Relaxed structures: SrNiCuGa

In SrNiCuGa, one Cu atom in 8 was replaced by Li or Zn. All runs used one cell of 32 atoms, in which the atoms and the lattice relaxed.

SrNiCuGa (R3m), relaxed in PBEsol:
{"group": "R3m", "cell": {"a": 4.172, "c": 15.546}, "sites": [["Cu", "3a", 0, 0, 0.1882], ["Ga", "3a", 0, 0, 0.4927], ["Ni", "3a", 0, 0, 0.8125], ["Sr", "3a", 0, 0, 0.9998]]}

SrNiCuGa (R3m), relaxed in HSE06:
{"group": "R3m", "cell": {"a": 4.241, "c": 15.668}, "sites": [["Cu", "3a", 0, 0, 0.8123], ["Ga", "3a", 0, 0, 0.5076], ["Ni", "3a", 0, 0, 0.1868], ["Sr", "3a", 0, 0, 0.0002]]}

Li substituting for Cu in SrNiCuGa (R3m), 1 in 8, relaxed in r2SCAN:
{"group": "R3m", "cell": {"a": 8.401, "c": 31.541}, "sites": [["Cu", "3a", 0, 0, 0.5928], ["Cu", "9b", 0.1667, 0.3334, 0.4267], ["Cu", "9b", 0.1669, 0.3338, 0.9273], ["Ga", "3a", 0, 0, 0.245], ["Ga", "3a", 0, 0, 0.7484], ["Ga", "9b", 0.0004, 0.5002, 0.2468], ["Ga", "9b", 0.168, 0.3361, 0.078], ["Li", "3a", 0, 0, 0.0955], ["Ni", "3a", 0, 0, 0.4047], ["Ni", "3a", 0, 0, 0.9075], ["Ni", "9b", 0.0001, 0.5001, 0.9063], ["Ni", "9b", 0.0008, 0.5004, 0.4072], ["Sr", "3a", 0, 0, 0.001], ["Sr", "3a", 0, 0, 0.4987], ["Sr", "9b", 0.0086, 0.5043, 0.5012], ["Sr", "9b", 0.1669, 0.3338, 0.3329]]}

Li substituting for Cu in SrNiCuGa (R3m), 1 in 8, relaxed in PBEsol:
{"group": "R3m", "cell": {"a": 8.356, "c": 31.123}, "sites": [["Cu", "3a", 0, 0, 0.5934], ["Cu", "9b", 0.0001, 0.5001, 0.0938], ["Cu", "9b", 0.1669, 0.3338, 0.9278], ["Ga", "3a", 0, 0, 0.2449], ["Ga", "3a", 0, 0, 0.7481], ["Ga", "9b", 0.0004, 0.5002, 0.2468], ["Ga", "9b", 0.1678, 0.3356, 0.0779], ["Li", "3a", 0, 0, 0.0971], ["Ni", "3a", 0, 0, 0.4044], ["Ni", "3a", 0, 0, 0.9071], ["Ni", "9b", 0.0001, 0.5001, 0.9058], ["Ni", "9b", 0.0004, 0.5002, 0.4065], ["Sr", "3a", 0, 0, 0.0011], ["Sr", "3a", 0, 0, 0.4988], ["Sr", "9b", 0.0092, 0.5046, 0.5011], ["Sr", "9b", 0.167, 0.3341, 0.3328]]}

Li substituting for Cu in SrNiCuGa (R3m), 1 in 8, relaxed in HSE06:
{"group": "R3m", "cell": {"a": 8.492, "c": 31.375}, "sites": [["Cu", "3a", 0, 0, 0.593], ["Cu", "9b", 0.1668, 0.3336, 0.9277], ["Cu", "9b", 0.167, 0.334, 0.427], ["Ga", "3a", 0, 0, 0.2456], ["Ga", "3a", 0, 0, 0.7485], ["Ga", "9b", 0.0004, 0.5002, 0.2464], ["Ga", "9b", 0.1686, 0.3372, 0.0778], ["Li", "3a", 0, 0, 0.0952], ["Ni", "3a", 0, 0, 0.4046], ["Ni", "3a", 0, 0, 0.9071], ["Ni", "9b", 0.0002, 0.5001, 0.9064], ["Ni", "9b", 0.1672, 0.3344, 0.7405], ["Sr", "3a", 0, 0, 0.0005], ["Sr", "3a", 0, 0, 0.4987], ["Sr", "9b", 0.007, 0.5035, 0.501], ["Sr", "9b", 0.1671, 0.3343, 0.3329]]}

Zn substituting for Cu in SrNiCuGa (R3m), 1 in 8, relaxed in r2SCAN:
{"group": "R3m", "cell": {"a": 8.397, "c": 31.63}, "sites": [["Cu", "3a", 0, 0, 0.5932], ["Cu", "9b", 0.1668, 0.3335, 0.9271], ["Cu", "9b", 0.1669, 0.3337, 0.4268], ["Ga", "3a", 0, 0, 0.2461], ["Ga", "3a", 0, 0, 0.7475], ["Ga", "9b", 0.0001, 0.5001, 0.2465], ["Ga", "9b", 0.1691, 0.3382, 0.0781], ["Ni", "3a", 0, 0, 0.4054], ["Ni", "3a", 0, 0, 0.9064], ["Ni", "9b", 0.1667, 0.3334, 0.2402], ["Ni", "9b", 0.1676, 0.3351, 0.7407], ["Sr", "3a", 0, 0, 0.4993], ["Sr", "3a", 0, 0, 0.9988], ["Sr", "9b", 0.004, 0.502, 0.5008], ["Sr", "9b", 0.1671, 0.3342, 0.3333], ["Zn", "3a", 0, 0, 0.0952]]}

Zn substituting for Cu in SrNiCuGa (R3m), 1 in 8, relaxed in PBEsol:
{"group": "R3m", "cell": {"a": 8.356, "c": 31.203}, "sites": [["Cu", "3a", 0, 0, 0.5936], ["Cu", "9b", 0.1668, 0.3336, 0.9276], ["Cu", "9b", 0.1669, 0.3337, 0.4273], ["Ga", "3a", 0, 0, 0.2459], ["Ga", "3a", 0, 0, 0.7473], ["Ga", "9b", 0.0001, 0.5001, 0.2466], ["Ga", "9b", 0.1691, 0.3381, 0.078], ["Ni", "3a", 0, 0, 0.405], ["Ni", "3a", 0, 0, 0.9062], ["Ni", "9b", 0.1667, 0.3334, 0.2398], ["Ni", "9b", 0.1676, 0.3352, 0.7402], ["Sr", "3a", 0, 0, 0.4993], ["Sr", "3a", 0, 0, 0.9989], ["Sr", "9b", 0.0043, 0.5022, 0.5008], ["Sr", "9b", 0.1672, 0.3343, 0.3332], ["Zn", "3a", 0, 0, 0.096]]}

Zn substituting for Cu in SrNiCuGa (R3m), 1 in 8, relaxed in HSE06:
{"group": "R3m", "cell": {"a": 8.493, "c": 31.454}, "sites": [["Cu", "3a", 0, 0, 0.5936], ["Cu", "9b", 0.1667, 0.3334, 0.9274], ["Cu", "9b", 0.1669, 0.3338, 0.427], ["Ga", "3a", 0, 0, 0.2462], ["Ga", "3a", 0, 0, 0.7473], ["Ga", "9b", 0.0002, 0.5001, 0.2463], ["Ga", "9b", 0.1694, 0.3389, 0.0781], ["Ni", "3a", 0, 0, 0.4054], ["Ni", "3a", 0, 0, 0.906], ["Ni", "9b", "1/6", 0.3333, 0.2402], ["Ni", "9b", 0.1681, 0.3361, 0.7409], ["Sr", "3a", 0, 0, 0.4994], ["Sr", "3a", 0, 0, 0.9981], ["Sr", "9b", 0.0038, 0.5019, 0.5009], ["Sr", "9b", 0.1671, 0.3343, 0.3331], ["Zn", "3a", 0, 0, 0.0946]]}
